Relaxed structures: RbNiC2N2Br

One point defect at a time was put into RbNiC2N2Br: Ni vacancy (next to 4 N); Rb vacancy. The perfect cell has 28 atoms. Its lattice was held, and the atoms relaxed.

RbNiC2N2Br (I4/mmm), spin-polarized, relaxed in r2SCAN:
{"group": "I4/mmm", "cell": {"a": 7.068, "c": 11.511}, "sites": [["Br", "4e", 0, 0, 0.2713], ["C", "8h", 0.183, 0.183, 0], ["N", "8h", 0.2009, 0.2009, 0.5], ["Ni", "2a", 0, 0, 0], ["Ni", "2b", 0, 0, 0.5], ["Rb", "4d", 0, 0.5, 0.25]]}

RbNiC2N2Br (I4/mmm), spin-polarized, relaxed in PBEsol:
{"group": "I4/mmm", "cell": {"a": 7.003, "c": 11.243}, "sites": [["Br", "4e", 0, 0, 0.2685], ["C", "8h", 0.1835, 0.1835, 0], ["N", "8h", 0.1984, 0.1984, 0.5], ["Ni", "2a", 0, 0, 0], ["Ni", "2b", 0, 0, 0.5], ["Rb", "4d", 0, 0.5, 0.25]]}

RbNiC2N2Br (I4/mmm), spin-polarized, relaxed in r2SCAN+rVV10:
{"group": "I4/mmm", "cell": {"a": 7.047, "c": 11.266}, "sites": [["Br", "4e", 0, 0, 0.2687], ["C", "8h", 0.1831, 0.1831, 0], ["N", "8h", 0.2004, 0.2004, 0.5], ["Ni", "2a", 0, 0, 0], ["Ni", "2b", 0, 0, 0.5], ["Rb", "4d", 0, 0.5, 0.25]]}

A neutral Ni vacancy (next to 4 N) in RbNiC2N2Br (I4/mmm), 28-atom cell, spin-polarized, relaxed in r2SCAN (doubtful):
{"group": "P4/mmm", "cell": {"a": 7.068, "c": 11.511}, "sites": [["Br", "2g", 0, 0, 0.2295], ["Br", "2h", 0.5, 0.5, 0.2495], ["C", "4j", 0.1859, 0.1859, 0], ["C", "4k", 0.3168, 0.3168, 0.5], ["N", "4j", 0.3016, 0.3016, 0], ["N", "4k", 0.2007, 0.2007, 0.5], ["Ni", "1a", 0, 0, 0], ["Ni", "1c", 0.5, 0.5, 0], ["Ni", "1d", 0.5, 0.5, 0.5], ["Rb", "4i", 0, 0.5, 0.3036]]}

A neutral Ni vacancy (next to 4 N) in RbNiC2N2Br (I4/mmm), 28-atom cell, spin-polarized, relaxed in PBEsol (doubtful):
{"group": "P4/mmm", "cell": {"a": 7.003, "c": 11.243}, "sites": [["Br", "2g", 0, 0, 0.2263], ["Br", "2h", 0.5, 0.5, 0.2474], ["C", "4j", 0.1909, 0.1909, 0], ["C", "4k", 0.3176, 0.3176, 0.5], ["N", "4j", 0.3091, 0.3091, 0], ["N", "4k", 0.1994, 0.1994, 0.5], ["Ni", "1a", 0, 0, 0], ["Ni", "1c", 0.5, 0.5, 0], ["Ni", "1d", 0.5, 0.5, 0.5], ["Rb", "4i", 0, 0.5, 0.3135]]}

A neutral Rb vacancy in RbNiC2N2Br (I4/mmm), 28-atom cell, spin-polarized, relaxed in r2SCAN:
{"group": "P-4m2", "cell": {"a": 7.068, "c": 11.511}, "sites": [["Br", "2g", 0, 0.5, 0.5184], ["Br", "2g", 0, 0.5, 0.9817], ["C", "8l", 0.1842, 0.3157, 0.2575], ["N", "8l", 0.2011, 0.301, 0.7482], ["Ni", "2g", 0, 0.5, 0.2627], ["Ni", "2g", 0, 0.5, 0.7461], ["Rb", "1a", 0, 0, 0], ["Rb", "1b", 0.5, 0.5, 0], ["Rb", "1c", 0.5, 0.5, 0.5]]}

A neutral Rb vacancy in RbNiC2N2Br (I4/mmm), 28-atom cell, spin-polarized, relaxed in PBEsol:
{"group": "P-4m2", "cell": {"a": 7.003, "c": 11.243}, "sites": [["Br", "2g", 0, 0.5, 0.5204], ["Br", "2g", 0, 0.5, 0.9799], ["C", "8l", 0.1843, 0.3153, 0.2572], ["N", "8l", 0.1986, 0.3031, 0.748], ["Ni", "2g", 0, 0.5, 0.2618], ["Ni", "2g", 0, 0.5, 0.7469], ["Rb", "1a", 0, 0, 0], ["Rb", "1b", 0.5, 0.5, 0], ["Rb", "1c", 0.5, 0.5, 0.5]]}

A neutral Rb vacancy in RbNiC2N2Br (I4/mmm), 28-atom cell, spin-polarized, relaxed in r2SCAN+rVV10:
{"group": "P-4m2", "cell": {"a": 7.047, "c": 11.266}, "sites": [["Br", "2g", 0, 0.5, 0.5173], ["Br", "2g", 0, 0.5, 0.9858], ["C", "8l", 0.1842, 0.3157, 0.2556], ["N", "8l", 0.2008, 0.3015, 0.7504], ["Ni", "2g", 0, 0.5, 0.2605], ["Ni", "2g", 0, 0.5, 0.7483], ["Rb", "1a", 0, 0, 0], ["Rb", "1b", 0.5, 0.5, 0], ["Rb", "1c", 0.5, 0.5, 0.5]]}
